Relaxed structures: HfPtGe

In HfPtGe, one Ge atom in 8 was replaced by Si or Sn. All runs used one cell of 24 atoms, in which the atoms and the lattice relaxed.

HfPtGe (Pnma), relaxed in GAM (VASP):
{"group": "Pnma", "cell": {"a": 6.572, "b": 3.959, "c": 7.767}, "sites": [["Ge", "4c", 0.2455, 0.75, 0.3738], ["Hf", "4c", 0.0306, 0.25, 0.1802], ["Pt", "4c", 0.1456, 0.25, 0.5609]]}

Si substituting for Ge in HfPtGe (Pnma), 1 in 8, relaxed in r2SCAN (VASP):
24
Lattice="-6.6151 3.9478 0.0121 6.6151 3.9478 -0.0121 0.0142 -3.9478 -7.6449" pbc="T T T"
Pt 4.293 0.987 -7.152
Pt -2.298 0.987 -7.049
Ge -4.952 0.987 -6.709
Ge 1.696 0.987 -6.723
Hf -0.18 -0.981 -6.257
Hf -0.18 2.955 -6.257
Hf -3.481 2.928 -5.192
Hf 3.134 2.994 -5.205
Ge 4.964 0.987 -4.755
Si -1.595 0.987 -4.724
Pt 0.924 0.987 -4.344
Pt 0.946 4.935 -4.316
Pt -0.974 -0.949 -3.369
Pt -0.974 2.923 -3.369
Ge -4.97 2.967 -2.882
Ge 1.645 2.955 -2.894
Hf -3.11 0.987 -2.442
Hf 3.501 0.987 -2.431
Hf 0.185 0.987 -1.404
Hf 0.193 4.935 -1.392
Ge 4.953 2.948 -0.953
Ge -1.662 2.974 -0.941
Pt 2.364 2.948 -0.495
Pt -4.251 2.974 -0.483

Si substituting for Ge in HfPtGe (Pnma), 1 in 8, relaxed in PBEsol (VASP):
24
Lattice="-6.5734 3.9277 0.0106 6.5734 3.9277 -0.0106 0.0125 -3.9277 -7.6168" pbc="T T T"
Pt 4.258 0.982 -7.137
Pt -2.295 0.982 -7.041
Ge -4.921 0.982 -6.681
Ge 1.682 0.982 -6.693
Hf -0.184 -0.977 -6.233
Hf -0.184 2.941 -6.233
Hf -3.463 2.916 -5.176
Hf 3.111 2.976 -5.187
Si -1.584 0.982 -4.716
Ge 4.936 0.982 -4.743
Pt 0.919 0.982 -4.317
Pt 0.938 4.91 -4.29
Pt -0.965 -0.946 -3.363
Pt -0.965 2.91 -3.363
Ge 1.631 2.939 -2.877
Ge -4.943 2.952 -2.866
Hf -3.09 0.982 -2.431
Hf 3.481 0.982 -2.42
Hf 0.188 0.982 -1.399
Hf 0.196 4.91 -1.388
Ge 4.922 2.934 -0.952
Ge -1.651 2.958 -0.941
Pt 2.354 2.934 -0.483
Pt -4.22 2.958 -0.472

Si substituting for Ge in HfPtGe (Pnma), 1 in 8, relaxed in GAM (VASP):
24
Lattice="-6.561 3.9406 0.0071 6.561 3.9406 -0.0071 0.0081 -3.9406 -7.7455" pbc="T T T"
Pt 4.252 0.985 -7.279
Pt -2.301 0.985 -7.209
Ge -4.905 0.985 -6.762
Ge 1.702 0.985 -6.763
Hf -0.202 -0.961 -6.343
Hf -0.202 2.931 -6.343
Hf -3.457 2.911 -5.252
Hf 3.104 3 -5.259
Ge 4.944 0.985 -4.856
Si -1.569 0.985 -4.842
Pt 0.931 0.985 -4.361
Pt 0.937 4.926 -4.34
Pt -0.967 -0.945 -3.431
Pt -0.967 2.916 -3.431
Ge -4.953 2.959 -2.889
Ge 1.608 2.952 -2.896
Hf -3.068 0.985 -2.507
Hf 3.483 0.985 -2.481
Hf 0.198 0.985 -1.401
Hf 0.203 4.926 -1.395
Ge 4.89 2.949 -0.991
Ge -1.671 2.962 -0.984
Pt 2.333 2.947 -0.471
Pt -4.228 2.964 -0.464

Sn substituting for Ge in HfPtGe (Pnma), 1 in 8, relaxed in r2SCAN (VASP):
24
Lattice="-6.6649 3.9928 -0.0099 6.6649 3.9928 0.0099 -0.0117 -3.9928 -7.6932" pbc="T T T"
Pt -2.422 0.998 -7.304
Pt 4.26 0.998 -7.192
Ge -4.965 0.998 -6.774
Ge 1.604 0.998 -6.768
Hf -0.179 -1.068 -6.304
Hf -0.179 3.064 -6.304
Hf 3.093 2.924 -5.276
Hf -3.572 3.065 -5.286
Sn -1.659 0.998 -4.784
Ge 4.994 0.998 -4.774
Pt 0.965 4.991 -4.358
Pt 1.02 0.998 -4.323
Pt -0.936 -1.074 -3.293
Pt -0.936 3.071 -3.293
Ge -5.002 2.985 -2.924
Ge 1.663 3.004 -2.915
Hf -3.188 0.998 -2.365
Hf 3.518 0.998 -2.435
Hf 0.196 0.998 -1.408
Hf 0.189 4.991 -1.408
Ge -1.66 2.982 -0.915
Ge 5.005 3.007 -0.905
Pt -4.306 2.981 -0.512
Pt 2.359 3.008 -0.502

Sn substituting for Ge in HfPtGe (Pnma), 1 in 8, relaxed in PBEsol (VASP):
24
Lattice="-6.6133 3.9705 -0.0091 6.6133 3.9705 0.0091 -0.0107 -3.9705 -7.6703" pbc="T T T"
Pt -2.394 0.993 -7.286
Pt 4.229 0.993 -7.177
Ge -4.92 0.993 -6.744
Ge 1.596 0.993 -6.741
Hf -0.181 -1.059 -6.289
Hf -0.181 3.044 -6.289
Hf 3.064 2.907 -5.257
Hf -3.549 3.049 -5.266
Sn -1.652 0.993 -4.776
Ge 4.959 0.993 -4.766
Pt 1.005 0.993 -4.299
Pt 0.956 4.963 -4.332
Pt -0.924 -1.065 -3.295
Pt -0.924 3.05 -3.295
Ge -4.961 2.969 -2.91
Ge 1.652 2.987 -2.901
Hf -3.154 0.993 -2.363
Hf 3.498 0.993 -2.432
Hf 0.199 0.993 -1.397
Hf 0.188 4.963 -1.401
Ge -1.655 2.964 -0.921
Ge 4.959 2.991 -0.912
Pt -4.276 2.965 -0.502
Pt 2.337 2.991 -0.493

Sn substituting for Ge in HfPtGe (Pnma), 1 in 8, relaxed in GAM (VASP):
24
Lattice="-6.5992 3.9993 -0.007 6.5992 3.9993 0.007 -0.008 -3.9993 -7.815" pbc="T T T"
Pt -2.358 1 -7.429
Pt 4.232 1 -7.335
Ge -4.875 1 -6.831
Ge 1.614 1 -6.84
Hf -0.188 -1.071 -6.432
Hf -0.188 3.071 -6.432
Hf 3.052 2.918 -5.333
Hf -3.547 3.081 -5.34
Sn -1.642 1 -4.899
Ge 4.985 1 -4.888
Pt 0.996 1 -4.358
Pt 0.979 4.999 -4.386
Pt -0.94 -1.064 -3.394
Pt -0.94 3.064 -3.394
Ge -4.973 2.993 -2.924
Ge 1.626 3.006 -2.917
Hf 3.499 1 -2.494
Hf -3.131 1 -2.428
Hf 0.205 1 -1.405
Hf 0.198 4.999 -1.411
Ge -1.678 2.989 -0.981
Ge 4.921 3.01 -0.974
Pt -4.271 2.991 -0.481
Pt 2.328 3.008 -0.474
